Relaxed structures: HgPH3

Sheets with different numbers of layers were taken from layered HgPH3, stacked as in the bulk. Each sheet stands free in vacuum, and its atoms and in-plane lattice relaxed.

HgPH3 (P21/m), relaxed in r2SCAN+rVV10 (VASP):
{"group": "P2_1/m", "cell": {"a": 5.212, "b": 5.141, "c": 6.676, "beta": 104.13}, "sites": [["H", "2e", 0.1924, 0.75, 0.0715], ["H", "4f", 0.458, 0.0476, 0.8103], ["Hg", "2e", 0.0332, 0.25, 0.3663], ["P", "2e", 0.3969, 0.75, 0.2572]]}

HgPH3 (P21/m), relaxed in rVV10 (VASP):
{"group": "P2_1/m", "cell": {"a": 5.161, "b": 5.256, "c": 6.831, "beta": 104.78}, "sites": [["H", "2e", 0.1853, 0.75, 0.0643], ["H", "4f", 0.4586, 0.0512, 0.8175], ["Hg", "2e", 0.0303, 0.25, 0.3581], ["P", "2e", 0.3939, 0.75, 0.2493]]}

A sheet of HgPH3 (P21/m), 1 layer, unstable to distortion according to a learned potential, relaxed in r2SCAN+rVV10 (VASP):
10
Lattice="4.1639 0 0 0 7.296 0 0 0 16.4262" pbc="T T F"
H 1.041 6.526 5.971
P 1.041 5.123 6.213
Hg 1.041 1.82 7.155
H 0.022 5.216 7.192
H 2.06 5.216 7.192
H 2.104 7.022 9.234
H 4.142 7.022 9.234
Hg 3.123 3.121 9.271
P 3.123 7.114 10.213
H 3.123 5.712 10.455

A sheet of HgPH3 (P21/m), 1 layer, unstable to distortion according to a learned potential, relaxed in rVV10 (VASP):
10
Lattice="4.1355 0 0 0 7.3992 0 0 0 16.4262" pbc="T T F"
H 1.034 6.624 6.019
P 1.034 5.203 6.221
Hg 1.034 1.829 7.048
H 0.007 5.275 7.21
H 2.061 5.275 7.21
H 2.075 7.136 9.216
H 4.128 7.136 9.216
Hg 3.102 3.182 9.378
P 3.102 7.207 10.205
H 3.102 5.786 10.407

A sheet of HgPH3 (P21/m), 1 layer, unstable to distortion according to a learned potential, relaxed in vdW-DF-cx (Quantum ESPRESSO):
10
Lattice="4.3413 0 0 0 7.7455 0 0 0 16.4262" pbc="T T F"
H 1.085 6.908 6.061
P 1.085 5.474 6.181
Hg 1.085 2.057 7.066
H 0.056 5.501 7.18
H 2.114 5.501 7.18
H 2.227 7.49 9.246
H 4.285 7.49 9.246
Hg 3.256 3.189 9.36
P 3.256 7.517 10.245
H 3.256 6.083 10.365

A sheet of HgPH3 (P21/m), 2 layers, relaxed in r2SCAN+rVV10 (VASP) (doubtful: two programs disagree under rVV10):
20
Lattice="4.269 0 0 0 7.0538 0 0 0 21.0042" pbc="T T F"
H 1.067 5.952 4.855
P 1.067 4.686 5.497
H 0.045 5.056 6.404
H 2.089 5.056 6.404
Hg 1.067 1.375 6.682
Hg 3.202 2.884 8.535
H 2.171 6.577 8.818
H 4.232 6.577 8.818
P 3.202 6.712 9.786
H 3.202 5.326 10.094
H 1.067 4.229 10.91
P 1.067 2.842 11.218
H 0.037 2.977 12.187
H 2.098 2.977 12.187
Hg 1.067 6.67 12.469
Hg 3.202 1.126 14.322
H 2.18 4.498 14.6
H 4.224 4.498 14.6
P 3.202 4.868 15.508
H 3.202 3.603 16.149

A sheet of HgPH3 (P21/m), 2 layers, relaxed in rVV10 (VASP) (doubtful: two programs disagree under rVV10):
20
Lattice="4.173 0 0 0 7.371 0 0 0 21.0042" pbc="T T F"
H 1.043 6.361 5.428
P 1.043 4.938 5.608
Hg 1.043 1.575 6.434
H 0.016 4.993 6.598
H 2.071 4.993 6.598
H 2.095 6.85 8.534
H 4.165 6.85 8.534
Hg 3.13 2.931 8.71
P 3.13 6.961 9.515
H 3.13 5.551 9.783
H 1.043 4.433 11.221
P 1.043 3.023 11.489
Hg 1.043 7.053 12.294
H 0.008 3.135 12.47
H 2.078 3.135 12.47
H 2.102 4.991 14.406
H 4.157 4.991 14.406
Hg 3.13 1.038 14.571
P 3.13 5.047 15.396
H 3.13 3.623 15.576

A sheet of HgPH3 (P21/m), 2 layers, relaxed in vdW-DF-cx (Quantum ESPRESSO):
20
Lattice="4.4388 0 0 0 7.3384 0 0 0 21.0042" pbc="T T F"
H 1.11 6.376 5.024
P 1.11 5 5.444
H 0.079 5.233 6.414
H 2.141 5.233 6.414
Hg 1.11 1.692 6.662
Hg 3.329 2.99 8.668
H 2.288 6.988 8.765
H 4.37 6.988 8.765
P 3.329 7.06 9.757
H 3.329 5.632 9.949
H 1.11 4.308 11.055
P 1.11 2.88 11.247
H 0.068 2.952 12.239
H 2.151 2.952 12.239
Hg 1.11 6.95 12.336
Hg 3.329 0.91 14.343
H 2.298 4.707 14.59
H 4.36 4.707 14.59
P 3.329 4.941 15.561
H 3.329 3.564 15.981

A sheet of HgPH3 (P21/m), 3 layers, relaxed in r2SCAN+rVV10 (VASP):
30
Lattice="4.4037 0 0 0 7.0417 0 0 0 25.5823" pbc="T T F"
H 1.101 5.803 4.509
P 1.101 4.525 5.126
H 0.077 4.877 6.039
H 2.125 4.877 6.039
Hg 1.101 1.223 6.326
Hg 3.303 2.682 8.108
H 2.268 6.383 8.393
H 4.338 6.383 8.393
P 3.303 6.506 9.361
H 3.303 5.116 9.655
H 1.101 4.018 10.375
P 1.101 2.635 10.699
H 0.067 2.778 11.664
H 2.135 2.778 11.664
Hg 1.101 6.452 11.907
Hg 3.303 0.814 13.675
H 2.269 4.487 13.918
H 4.337 4.487 13.918
P 3.303 4.631 14.884
H 3.303 3.248 15.207
H 1.101 2.149 15.927
P 1.101 0.76 16.222
H 0.066 0.883 17.189
H 2.136 0.883 17.189
Hg 1.101 4.584 17.474
Hg 3.303 6.043 19.256
H 2.278 2.389 19.543
H 4.327 2.389 19.543
P 3.303 2.741 20.457
H 3.303 1.463 21.074

A sheet of HgPH3 (P21/m), 3 layers, relaxed in rVV10 (VASP):
30
Lattice="4.2389 0 0 0 7.3796 0 0 0 25.5823" pbc="T T F"
H 1.06 6.416 4.899
P 1.06 4.996 5.114
Hg 1.06 1.626 5.943
H 0.031 5.076 6.102
H 2.088 5.076 6.102
H 2.142 6.98 8.014
H 4.216 6.98 8.014
Hg 3.179 2.97 8.167
P 3.179 6.998 9.001
H 3.179 5.568 9.133
H 1.06 4.226 10.718
P 1.06 2.799 10.883
Hg 1.06 6.816 11.711
H 0.023 2.838 11.869
H 2.096 2.838 11.869
H 2.143 4.776 13.713
H 4.216 4.776 13.713
Hg 3.179 0.799 13.871
P 3.179 4.815 14.7
H 3.179 3.389 14.864
H 1.06 2.046 16.449
P 1.06 0.617 16.582
Hg 1.06 4.645 17.415
H 0.023 0.634 17.568
H 2.097 0.634 17.568
H 2.151 2.539 19.481
H 4.208 2.539 19.481
Hg 3.179 5.988 19.639
P 3.179 2.618 20.469
H 3.179 1.198 20.683

A sheet of HgPH3 (P21/m), 3 layers, relaxed in vdW-DF-cx (Quantum ESPRESSO):
30
Lattice="4.6665 0 0 0 7.1993 0 0 0 25.5823" pbc="T T F"
H 1.167 6.039 4.516
P 1.167 4.724 5.095
H 0.133 5.067 6.03
H 2.2 5.067 6.03
Hg 1.167 1.458 6.527
Hg 3.5 2.779 8.34
H 2.455 6.65 8.561
H 4.545 6.65 8.561
P 3.5 6.754 9.548
H 3.5 5.335 9.79
H 1.167 4.124 10.556
P 1.167 2.702 10.784
H 0.122 2.796 11.773
H 2.211 2.796 11.773
Hg 1.167 6.695 11.927
Hg 3.5 0.734 13.655
H 2.456 4.632 13.809
H 4.544 4.632 13.809
P 3.5 4.726 14.799
H 3.5 3.304 15.027
H 1.167 2.093 15.792
P 1.167 0.674 16.035
H 0.122 0.778 17.022
H 2.212 0.778 17.022
Hg 1.167 4.65 17.242
Hg 3.5 5.97 19.055
H 2.467 2.362 19.552
H 4.533 2.362 19.552
P 3.5 2.704 20.487
H 3.5 1.389 21.067
